Relaxed structures: In2AsSb

Films of In2AsSb with (100) faces were cut to different thicknesses. Each has the bulk's composition, and bare surfaces. Indices refer to the conventional cell of the ordered crystal (Pmn21). On the cubic axes of the simpler crystal in which As and Sb aren't told apart, (100) is of the type {110}. The in-plane lattice was held at the bulk's, and all atoms relaxed.

In2AsSb (Pmn21), relaxed in PBE (GPAW):
{"group": "Pmn2_1", "cell": {"a": 4.527, "b": 9.068, "c": 6.36}, "sites": [["As", "2a", 0, 0.8834, 0.7502], ["In", "2a", 0, 0.1141, 0.0152], ["In", "2a", 0, 0.6382, 0.9835], ["Sb", "2a", 0, 0.3693, 0.751]]}

The (100) surface of In2AsSb (Pmn21), 4.5 Å film, relaxed in PBE (GPAW):
8
Lattice="9.0684 0 0 0 6.36 0 0 0 15.2713" pbc="T T F"
Sb 5.678 1.823 6.082
As 1.115 1.829 6.315
In 3.336 2.902 7.319
In 7.993 2.986 7.285
In 5.732 6.082 7.952
In 1.075 6.166 7.986
As 7.953 5.009 8.957
Sb 3.39 5.003 9.189

The (100) surface of In2AsSb (Pmn21), 6.8 Å film, relaxed in PBE (GPAW):
12
Lattice="9.0684 0 0 0 6.36 0 0 0 17.5425" pbc="T T F"
Sb 5.722 1.526 6.152
As 1.063 1.571 6.338
In 3.315 2.853 6.904
In 8.002 3.033 6.958
In 5.772 0.257 8.771
In 1.043 0.37 8.771
Sb 3.369 5.008 8.771
As 7.979 5.019 8.771
In 3.315 2.853 10.639
In 8.002 3.033 10.585
As 1.063 1.571 11.204
Sb 5.722 1.526 11.391

The (100) surface of In2AsSb (Pmn21), 9.1 Å film, relaxed in PBE (GPAW):
16
Lattice="9.0684 0 0 0 6.36 0 0 0 19.8138" pbc="T T F"
Sb 5.727 1.56 6.096
As 1.06 1.57 6.331
In 3.316 2.784 7.019
In 8.003 2.962 7.105
In 5.768 0.097 8.569
In 1.052 0.242 8.659
Sb 3.366 4.919 8.863
As 7.986 4.945 8.872
As 1.082 1.765 10.942
Sb 5.703 1.739 10.951
In 3.301 3.277 11.245
In 8.016 3.422 11.155
In 1.065 6.142 12.708
In 5.752 5.964 12.795
As 8.008 4.75 13.483
Sb 3.342 4.74 13.718
